Relaxed structures from a DFT study of Cu on W's site in WS2 (P63/mmc)

They can include metastable forms and reference structures, such as a clean host or a free molecule. Learned potentials proposed many of the starting structures, and made any amorphous part.

A periodic cell (CuS36W17, charge -2, atomic moments summing to 0.9 μB), relaxed in r2SCAN+rVV10:
54
Lattice="9.5115 0 0 4.7557 8.2372 0 0 0 12.4942" pbc="T T T"
S 1.751 0.771 1.438
S 9.476 3.826 1.501
S 7.958 6.403 1.537
S 4.831 0.913 1.585
S 6.347 3.632 1.622
S 3.153 3.655 1.569
S 4.725 6.418 1.609
S 11.131 6.463 1.59
S 8.047 0.984 1.777
Cu 9.854 2.01 2.844
W 3.176 1.771 3.085
W 4.738 4.564 3.146
W 7.896 4.648 3.144
W 11.046 4.604 3.104
W 6.393 7.254 3.106
W 9.508 7.316 3.141
W 6.32 1.816 3.22
W 12.66 7.305 3.22
S 1.56 0.88 4.58
S 3.112 3.622 4.648
S 4.701 0.902 4.709
S 6.333 3.671 4.717
S 9.465 3.718 4.66
S 4.769 6.403 4.705
S 7.93 6.427 4.725
S 11.061 6.368 4.714
S 7.8 0.839 4.835
S 3.161 1.825 7.807
S 6.335 1.826 7.805
S 9.507 1.827 7.809
S 4.746 4.571 7.81
S 7.921 4.571 7.807
S 11.088 4.57 7.807
S 6.334 7.321 7.808
S 9.506 7.32 7.808
S 12.675 7.319 7.804
W 1.583 0.914 9.374
W 4.754 0.917 9.37
W 7.923 0.915 9.368
W 3.165 3.658 9.371
W 6.338 3.659 9.371
W 9.509 3.662 9.372
W 4.752 6.407 9.37
W 7.922 6.405 9.369
W 11.096 6.406 9.369
S 3.166 1.824 10.935
S 6.338 1.824 10.935
S 9.504 1.826 10.936
S 4.749 4.571 10.933
S 7.918 4.571 10.931
S 11.091 4.573 10.934
S 6.335 7.314 10.933
S 9.507 7.317 10.931
S 12.675 7.32 10.934
